Crystal record: Au2CuPd2Sn (R3m)

This crystal was derived from Au2CuIn2Sn (R3m; itself made from AuIn2 by substitution) by replacing In by Pd.

Method
We optimised the atoms and lattice with plane-wave PBEsol, keeping the symmetry. For comparison we relaxed it with the hybrid HSE06, the machine-learned potential PET-MAD-S 1.6 and r2SCAN.

Computing times, on virtual CPUs of a shared AMD EPYC server
Method | k-points | One run
PBEsol | 11×11×11 | 1.9 min on 1 CPU
r2SCAN | 11×11×11 | 1.7 min on 1 CPU
HSE06 | 9×9×9 | 68 s on 12 CPUs
PET-MAD-S 1.6 | n/a | under 1 s on 1 CPU
One run is the wall time to compute the 6-atom cell from scratch, at fixed geometry with those k-points, plus any analysis of its bands, orbitals and charges, which differs between methods.

An atom moved by 1.2 Å as the cell relaxed, so its bonds may not be those that it was built with. A machine-learned potential finds that this structure, once disturbed, distorts and gains at least 29 meV per atom. HSE06 tends to make a metal's bands too wide and its moments too large, so a GGA is often nearer to measurement. The density of states is a broadened average over interpolated bands, and can be 20% or more from the value at the Fermi level itself.

Structure
data_Au2CuPd2Sn
_symmetry_space_group_name_H-M 'R3m'
_symmetry_Int_Tables_number 160
_cell_length_a 4.328
_cell_length_b 4.328
_cell_length_c 18.802
_cell_angle_alpha 90
_cell_angle_beta 90
_cell_angle_gamma 120
loop_
_atom_site_label
_atom_site_fract_x
_atom_site_fract_y
_atom_site_fract_z
Cu1 0 0 0.3192
Pd1 0 0 0.621
Pd2 0 0 0.8886
Sn1 0 0 0.1817
Au1 0 0 0.0354
Au2 0 0 0.454

Stability
At 0 K, PET-MAD-S 1.6 finds almost no stiffness against one strain.

Properties
Property | PBEsol | HSE06 | PET-MAD-S 1.6 | r2SCAN
Formation energy (eV/atom) | −0.107 | −0.186 | −0.084 | −0.110
Volume per atom (Å³) | 16.94 | 17.45 | 17.48 | 17.35
Density of states at E_F (states/eV per atom) | 0.38 | 0.29 | n/a | 0.36

It has no band gap in PBEsol. It has none in HSE06 either.